Relaxed structures: TiTaSi2

Films of TiTaSi2 with (100) faces were cut to different thicknesses. Each has the bulk's composition, and bare surfaces. Indices refer to the conventional cell of the ordered crystal (Immm). The in-plane lattice was held at the bulk's, and all atoms relaxed.

The (100) surface of TiTaSi2 (Immm), 3.5 Å film, relaxed in PBEsol (VASP):
8
Lattice="7.4884 0 0 0 4.4828 0 0 0 14.7691" pbc="T T F"
Ti 0 2.469 6.408
Si 1.982 0.228 6.54
Si 5.506 0.228 6.54
Ta 3.744 2.469 6.589
Ta 0 0.228 8.18
Si 1.762 2.469 8.229
Si 5.726 2.469 8.229
Ti 3.744 0.228 8.361

The (100) surface of TiTaSi2 (Immm), 5.3 Å film, relaxed in PBEsol (VASP):
12
Lattice="7.4884 0 0 0 4.4828 0 0 0 16.5381" pbc="T T F"
Si 1.933 0.228 6.441
Si 5.555 0.228 6.441
Ti 0 2.469 6.539
Ta 3.744 2.469 6.567
Ta 0 0.228 8.269
Ti 3.744 0.228 8.269
Si 1.85 2.469 8.269
Si 5.639 2.469 8.269
Ti 0 2.469 9.999
Ta 3.744 2.469 9.972
Si 1.933 0.228 10.097
Si 5.555 0.228 10.097

The (100) surface of TiTaSi2 (Immm), 7.1 Å film, relaxed in PBEsol (VASP):
16
Lattice="7.4884 0 0 0 4.4828 0 0 0 18.3072" pbc="T T F"
Si 1.987 0.228 6.469
Si 5.501 0.228 6.469
Ti 0 2.469 6.511
Ta 3.744 2.469 6.539
Si 1.86 2.469 8.209
Si 5.629 2.469 8.209
Ta 0 0.228 8.261
Ti 3.744 0.228 8.364
Ti 0 2.469 9.943
Ta 3.744 2.469 10.046
Si 1.884 0.228 10.098
Si 5.604 0.228 10.098
Ta 0 0.228 11.768
Ti 3.744 0.228 11.797
Si 1.757 2.469 11.839
Si 5.732 2.469 11.839
